Co2VSiGe (Cmcm)

Co2VSiGe was derived from Co2ZrSi2 (I4/mmm) by replacing Zr by V, then replacing 50% of the Si by Ge in an ordered pattern.

Method
Our DFT code relaxed the cell in r2SCAN, with our DFT code's soft PAW datasets, plane waves to 500 eV, Gaussian smearing of 0.1 eV. That geometry also served for PBEsol+SOC (VASP). A copy was also relaxed with the hybrid HSE06 (our DFT code) and PBEsol (our DFT code).

Computing times, on virtual CPUs of a shared AMD EPYC server
Method | k-points | One run
r2SCAN (our DFT code) | 7×7×7 | 2 min on 2 CPUs
r2SCAN (VASP) | 7×7×7 | not given
PBEsol (our DFT code) | 7×7×7 | 2 min on 1 CPU
PBEsol+SOC (VASP) | 7×7×7 | not given
r2SCAN+rVV10 (our DFT code) | 7×7×7 | 77 s on 2 CPUs
MS-PBEl (VASP) | 7×7×7 | not given
HISS (our DFT code) | 7×7×7 | 2.1 min on 16 CPUs
HSE06 (our DFT code) | 7×7×7 | 2.4 min on 16 CPUs
PBEsol+DMFT (w2dynamics) | 6×8×8 | not given
One run is the wall time to compute the 10-atom cell from scratch, at fixed geometry with those k-points, plus any analysis of its bands, orbitals and charges, which differs between methods. DMFT's k-points and times are for primitive cells, which can have fewer atoms, and one run covers its bands and all the iterations of its loop.

r2SCAN tends to overstate a metal's moments. HSE06 tends to make a metal's bands too wide and its moments too large, so a GGA is often nearer to measurement. The density of states is a broadened average over interpolated bands, and can be 20% or more from the value at the Fermi level itself. The spins were started parallel, and another order may lie lower.

Structure
data_Co2VSiGe
_symmetry_space_group_name_H-M 'Cmcm'
_symmetry_Int_Tables_number 63
_cell_length_a 5.186
_cell_length_b 9.811
_cell_length_c 5.181
_cell_angle_alpha 90
_cell_angle_beta 90
_cell_angle_gamma 90
loop_
_atom_site_label
_atom_site_fract_x
_atom_site_fract_y
_atom_site_fract_z
Ge1 0 0.3632 0.25
Si1 0 0.1216 0.25
Co1 0.2499 0 0
V1 0 0.2466 0.75

Properties
Method | Formation energy (eV/atom) | Spin moment per atom (μB) | Volume per atom (Å³) | Density of states within 0.4 eV of E_F (states/eV per atom)
r2SCAN | −0.103 | 0.58 | 13.18 | 0.83
HSE06 | n/a | 0.74 | n/a | 0.27
PBEsol | −0.211 | 0.08 | 12.60 | 0.98
PBEsol+SOC | n/a | 0.17 | n/a | 1.03

It has no band gap in r2SCAN, and the states at the Fermi level are mainly Co d and V d. It has none in HISS or HSE06 either. Dynamical mean-field theory (PBEsol+DMFT in w2dynamics; U = 7.3 eV and J = 0.88 eV on Co d; U = 4.9 eV and J = 0.64 eV on V d) describes the paramagnet at 600 K. Such results depend on U and J. The paramagnet is a metal whose quasiparticles are damped, so its mass enhancement is rough. It has a mass enhancement of 2.6 and unscreened d moments of up to 1.7 μB.

Stability
At 0 K, the machine-learned potential PET-OMat-S finds it unstable, with imaginary vibration in a supercell of 80 atoms (down to 37i cm⁻¹).